Relaxed structures: InAlSe2

One point defect at a time was put into InAlSe2: Se-on-Al antisite; Se vacancy (site 2 of 2); O interstitial. The perfect cell has 28 atoms. Its lattice was held, and the atoms relaxed.

A neutral Se-on-Al antisite in InAlSe2 (R3m), 28-atom cell, relaxed in PBEsol:
{"group": "R3", "cell": {"a": 9.824, "c": 22.682}, "sites": [["Al", "9b", 0.0456, 0.8087, 0.0714], ["Al", "9b", 0.143, 0.4314, 0.4053], ["In", "3a", 0, 0, 0.5724], ["In", "9b", 0.0296, 0.8074, 0.2377], ["In", "9b", 0.1519, 0.4257, 0.5741], ["Se", "3a", 0, 0, 0.0086], ["Se", "3a", 0, 0, 0.4041], ["Se", "3a", 0, 0, 0.8019], ["Se", "9b", 0.0439, 0.8077, 0.6768], ["Se", "9b", 0.048, 0.8051, 0.47], ["Se", "9b", 0.1341, 0.4176, 0.0061], ["Se", "9b", 0.1406, 0.4285, 0.8001]]}

A neutral Se-on-Al antisite in InAlSe2 (R3m), 28-atom cell, relaxed in r2SCAN:
{"group": "R3", "cell": {"a": 9.904, "c": 23.1}, "sites": [["Al", "9b", 0.0433, 0.2332, 0.6896], ["Al", "9b", 0.1416, 0.7123, 0.0243], ["In", "3a", 0, 0, 0.8569], ["In", "9b", 0.0721, 0.2439, 0.5177], ["In", "9b", 0.1377, 0.6771, 0.8589], ["Se", "3a", 0, 0, 0.024], ["Se", "3a", 0, 0, 0.4194], ["Se", "3a", 0, 0, 0.6281], ["Se", "9b", 0.0452, 0.2371, 0.2974], ["Se", "9b", 0.0495, 0.2509, 0.0876], ["Se", "9b", 0.1384, 0.7144, 0.6274], ["Se", "9b", 0.1416, 0.7103, 0.417]]}

A neutral Se vacancy (site 2 of 2) in InAlSe2 (R3m), 28-atom cell, relaxed in PBEsol:
{"group": "R3", "cell": {"a": 9.824, "c": 22.682}, "sites": [["Al", "3a", 0, 0, 0.8293], ["Al", "9b", 0.0443, 0.8073, 0.5031], ["Al", "9b", 0.1224, 0.4025, 0.8289], ["In", "3a", 0, 0, 0.0056], ["In", "9b", 0.0623, 0.5778, 0.3344], ["In", "9b", 0.1697, 0.4474, 0.993], ["Se", "3a", 0, 0, 0.4444], ["Se", "9b", 0.0478, 0.8187, 0.1122], ["Se", "9b", 0.0501, 0.8144, 0.8949], ["Se", "9b", 0.1392, 0.4211, 0.2339], ["Se", "9b", 0.1522, 0.4231, 0.4338]]}

A neutral Se vacancy (site 2 of 2) in InAlSe2 (R3m), 28-atom cell, relaxed in r2SCAN:
{"group": "R3", "cell": {"a": 9.904, "c": 23.1}, "sites": [["Al", "3a", 0, 0, 0.1696], ["Al", "9b", 0.0543, 0.2672, 0.8381], ["Al", "9b", 0.1402, 0.7102, 0.1639], ["In", "3a", 0, 0, 0.9914], ["In", "9b", 0.0562, 0.2195, 0.676], ["In", "9b", 0.1604, 0.7756, 0.9994], ["Se", "3a", 0, 0, 0.5543], ["Se", "9b", 0.0504, 0.2453, 0.4346], ["Se", "9b", 0.0621, 0.2415, 0.2306], ["Se", "9b", 0.1464, 0.7164, 0.7731], ["Se", "9b", 0.1535, 0.7145, 0.5517]]}

A neutral O interstitial in InAlSe2 (R3m), 28-atom cell, relaxed in PBEsol:
29
Lattice="-3.7132 -4.2877 -7.5605 -1.8566 5.3596 -7.5605 5.5699 -1.0719 -7.5605" pbc="T T T"
Al 0.52 -2.251 -18.84
Se 0.203 -0.022 -17.764
In 1.844 0.771 -15.48
In -1.396 1.238 -15.077
In -0.163 -1.889 -14.88
Se -4.298 0.993 -14.575
Se 2.023 3.113 -12.828
Se 1.907 -3.061 -12.671
Se -1.918 2.901 -12.609
Se -1.834 -3.247 -12.532
Se -0.029 -0.16 -12.47
Al -3.863 1.388 -12.191
O -3.447 -0.389 -11.945
Al 0.073 -4.376 -11.39
Al 0.108 2.052 -11.319
Al -1.944 -1.075 -11.108
Al 1.974 -1.092 -11.138
Se 2.071 1.135 -10.003
Se 0.143 4.13 -10.005
Se 0.092 -2.285 -9.743
Se 3.819 -2.196 -9.719
Se -3.59 -2.307 -9.608
Se -1.562 0.966 -9.568
In 1.067 -0.296 -7.637
In 4.155 -0.693 -7.522
In 0.153 2.648 -7.527
In -1.926 -1.191 -7.391
Se -1.654 1.029 -5.089
Al 0.048 -0.123 -3.599
